Ti3Te (Pm-3n)

The starting structure is a calculated one from the Alexandria database (agm002190814).

VASP relaxed the cell in r2SCAN, with PBE PAW potentials (Ti_sv, Te), a 450 eV cutoff, Gaussian smearing of 0.1 eV. A copy was also relaxed with PBEsol (VASP).

Computing times, on virtual CPUs of a shared Intel Xeon server
Method | k-points | One run
r2SCAN (VASP) | 8×8×8 | 3.1 min on 1 CPU
PBEsol (VASP) | 8×8×8 | 74 s on 1 CPU
SCAN (VASP) | 8×8×8 | 7.7 min on 1 CPU
SCAN+rVV10 (VASP) | 8×8×8 | 2.5 min on 2 CPUs
HSE06 (VASP) | 6×6×6 | 14 min on 16 CPUs
HSEsol (VASP) | 6×6×6 | 12 min on 16 CPUs
One run is the wall time to compute the 8-atom cell from scratch, at fixed geometry with those k-points, plus any analysis of its bands, orbitals and charges, which differs between methods. HSE06 (VASP) takes its exact exchange from every second k-point along each axis. HSEsol (VASP) takes its exact exchange from every second k-point along each axis.

The thermal expansion is from quasi-harmonic theory to first order, for the perfect crystal. Against 74 measured crystals, r2SCAN's mean coefficient was typically 10% off, and one time in ten 30% or more. PBEsol's was no worse, at 9% and 21%. The phonons were computed in supercells, with k-meshes of their own and a smearing of 0.3 eV. The learned potential's expansion is only a rough guide: typically 10% off PBEsol's, and at times a third or more. A metal's electrons add a small part, which the learned potential leaves out. The heat capacity is that of harmonic phonons and any free electrons at the static lattice, with the work of expansion. Against 65 measured crystals, the heat capacity in r2SCAN or PBEsol was typically 1.5% off, and one time in ten 5% or more.

The crystal is cubic (Pm-3n). Its primitive cell in JSON:
{"lattice_angstrom": [[5.1862, 0.0, 0.0], [0.0, 5.1862, 0.0], [0.0, 0.0, 5.1862]], "species": ["Ti", "Ti", "Ti", "Ti", "Ti", "Ti", "Te", "Te"], "fractional": [[0.25, 0.0, 0.5], [0.75, 0.0, 0.5], [0.5, 0.75, 0.0], [0.5, 0.25, 0.0], [0.0, 0.5, 0.75], [0.0, 0.5, 0.25], [0.0, 0.0, 0.0], [0.5, 0.5, 0.5]]}

Property | Method and value
Formation energy (eV/atom) | r2SCAN gives −0.380, PBEsol gives −0.414
Volume per atom (Å³) | r2SCAN gives 17.44, PBEsol gives 16.85
Mean linear thermal expansion coefficient at 300 K (10⁻⁶/K) | r2SCAN gives 10.6, PBEsol gives 10.7
Heat capacity at constant pressure at 300 K (J/(K·mol of atoms)) | r2SCAN gives 24.8, PBEsol gives 24.8

It has no band gap in r2SCAN, and the states at the Fermi level are mainly Ti d. It has none in HSE06 or HSEsol either.

At 0 K, r2SCAN finds no imaginary vibration at the zone centre.